Relaxed structures: Mn2Co3Ni3

One point defect at a time was put into Mn2Co3Ni3: Ni-on-Co antisite (next to 4 Co, 4 Mn and 4 Ni); Ni vacancy (next to 4 Co, 4 Mn and 4 Ni); N interstitial. The perfect cell has 32 atoms. Its lattice was held, and the atoms relaxed.

Mn2Co3Ni3 (P4mm), spin-polarized, relaxed in r2SCAN:
{"group": "P4mm", "cell": {"a": 3.542, "c": 7.287}, "sites": [["Co", "1b", 0.5, 0.5, 0.4968], ["Co", "2c", 0, 0.5, 0.7509], ["Mn", "1a", 0, 0, 0.0073], ["Mn", "1a", 0, 0, 0.4929], ["Ni", "1b", 0.5, 0.5, 0.0039], ["Ni", "2c", 0, 0.5, 0.2487]]}

A neutral Ni-on-Co antisite (next to 4 Co, 4 Mn and 4 Ni) in Mn2Co3Ni3 (P4mm), 32-atom cell, spin-polarized, relaxed in r2SCAN:
{"group": "I4mm", "cell": {"a": 7.084, "c": 14.573}, "sites": [["Co", "2a", 0, 0, 0.0018], ["Co", "4b", 0, 0.5, 0.0016], ["Co", "8d", 0, 0.2504, 0.8748], ["Co", "8d", 0, 0.2511, 0.3748], ["Mn", "8c", 0.2469, 0.2469, 0.5037], ["Mn", "8c", 0.2499, 0.2499, 0.7465], ["Ni", "2a", 0, 0, 0.2477], ["Ni", "2a", 0, 0, 0.5013], ["Ni", "2a", 0, 0, 0.749], ["Ni", "4b", 0, 0.5, 0.247], ["Ni", "8d", 0, 0.2491, 0.6256], ["Ni", "8d", 0, 0.2499, 0.1252]]}

A neutral Ni-on-Co antisite (next to 4 Co, 4 Mn and 4 Ni) in Mn2Co3Ni3 (P4mm), 32-atom cell, spin-polarized, relaxed in PBEsol:
{"group": "I4mm", "cell": {"a": 6.957, "c": 13.914}, "sites": [["Co", "2a", 0, 0, 0.9978], ["Co", "4b", 0, 0.5, 0.4981], ["Co", "8d", 0, 0.2494, 0.8767], ["Co", "8d", 0, 0.2505, 0.3766], ["Mn", "8c", 0.2491, 0.2491, 0.9967], ["Mn", "8c", 0.2495, 0.2495, 0.2528], ["Ni", "2a", 0, 0, 0.2508], ["Ni", "2a", 0, 0, 0.5001], ["Ni", "2a", 0, 0, 0.7506], ["Ni", "4b", 0, 0.5, 0.2507], ["Ni", "8d", 0, 0.2498, 0.1238], ["Ni", "8d", 0, 0.2505, 0.6242]]}

A neutral Ni vacancy (next to 4 Co, 4 Mn and 4 Ni) in Mn2Co3Ni3 (P4mm), 32-atom cell, spin-polarized, relaxed in r2SCAN:
{"group": "I4mm", "cell": {"a": 7.084, "c": 14.573}, "sites": [["Co", "2a", 0, 0, 0.5045], ["Co", "2a", 0, 0, 0], ["Co", "4b", 0, 0.5, 0.0026], ["Co", "8d", 0, 0.2459, 0.3752], ["Co", "8d", 0, 0.2517, 0.874], ["Mn", "8c", 0.2446, 0.2446, 0.2456], ["Mn", "8c", 0.2498, 0.2498, 0.0034], ["Ni", "2a", 0, 0, 0.749], ["Ni", "4b", 0, 0.5, 0.2478], ["Ni", "8d", 0, 0.2498, 0.1238], ["Ni", "8d", 0, 0.2499, 0.6266]]}

A neutral Ni vacancy (next to 4 Co, 4 Mn and 4 Ni) in Mn2Co3Ni3 (P4mm), 32-atom cell, spin-polarized, relaxed in PBEsol (doubtful):
{"group": "I4mm", "cell": {"a": 6.957, "c": 13.914}, "sites": [["Co", "2a", 0, 0, 0.497], ["Co", "2a", 0, 0, 0.998], ["Co", "4b", 0, 0.5, 0.4969], ["Co", "8d", 0, 0.2487, 0.3771], ["Co", "8d", 0, 0.2501, 0.8765], ["Mn", "8c", 0.2439, 0.2439, 0.2508], ["Mn", "8c", 0.2496, 0.2496, 0.9986], ["Ni", "2a", 0, 0, 0.7507], ["Ni", "4b", 0, 0.5, 0.2512], ["Ni", "8d", 0, 0.2485, 0.1243], ["Ni", "8d", 0, 0.2505, 0.6244]]}

A neutral N interstitial in Mn2Co3Ni3 (P4mm), 32-atom cell, spin-polarized, relaxed in r2SCAN:
33
Lattice="0 7.0838 0 -7.0838 0 0 3.5419 3.5419 7.2866" pbc="T T T"
Mn 0 0.008 0.01
Ni -5.3 1.771 0.036
Ni -1.784 1.771 0.036
Mn -3.542 3.543 0.003
Mn 0 3.534 0.01
Ni -5.316 5.313 0.022
Ni -1.768 5.313 0.022
Mn -3.542 7.083 0.003
Co 0 1.771 1.823
Co 0 5.313 1.847
Co -3.542 1.771 1.867
Co -5.299 3.558 1.862
Co -1.785 3.558 1.862
Co -3.542 5.313 1.861
Co -5.299 7.068 1.862
Co -1.785 7.068 1.862
Mn 0 3.662 3.741
Co -1.8 5.313 3.713
Co 1.8 5.313 3.713
Mn 0 6.964 3.741
Co -5.224 8.855 3.724
Co -1.86 8.855 3.724
N 0 8.855 3.695
Mn -3.542 3.562 3.75
Mn -3.542 7.064 3.75
Ni -1.787 3.564 5.538
Ni 1.787 3.564 5.538
Ni -3.542 5.313 5.548
Ni 0 5.313 5.54
Ni -1.787 7.062 5.538
Ni 1.787 7.062 5.538
Ni -3.542 8.855 5.539
Ni 0 8.855 5.567

A neutral N interstitial in Mn2Co3Ni3 (P4mm), 32-atom cell, spin-polarized, relaxed in PBEsol:
33
Lattice="0 6.9567 0 -6.9567 0 0 3.4784 3.4784 6.9571" pbc="T T T"
Ni -5.215 1.739 0.063
Ni -1.742 1.739 0.063
Mn -3.478 3.468 0.105
Mn 0 3.489 0.093
Ni -5.218 5.218 0.053
Ni -1.738 5.218 0.053
Mn 0 6.946 0.093
Mn -3.478 6.967 0.105
Co 0 1.739 1.71
Co -3.478 1.739 1.795
Co -5.193 3.503 1.782
Co -1.763 3.503 1.782
Co -3.478 5.218 1.796
Co 0 5.218 1.777
Co -5.193 6.932 1.782
Co -1.763 6.932 1.782
Mn -3.478 3.497 3.477
Mn 0 3.602 3.487
Co -1.753 5.218 3.525
Co 1.753 5.218 3.525
Mn 0 6.834 3.487
Mn -3.478 6.938 3.477
Co -5.136 8.696 3.525
Co -1.821 8.696 3.525
N 0 8.696 3.511
Ni -1.76 3.497 5.283
Ni 1.76 3.497 5.283
Ni -3.478 5.218 5.27
Ni 0 5.218 5.288
Ni -1.76 6.938 5.283
Ni 1.76 6.938 5.283
Ni -3.478 8.696 5.269
Ni 0 8.696 5.353
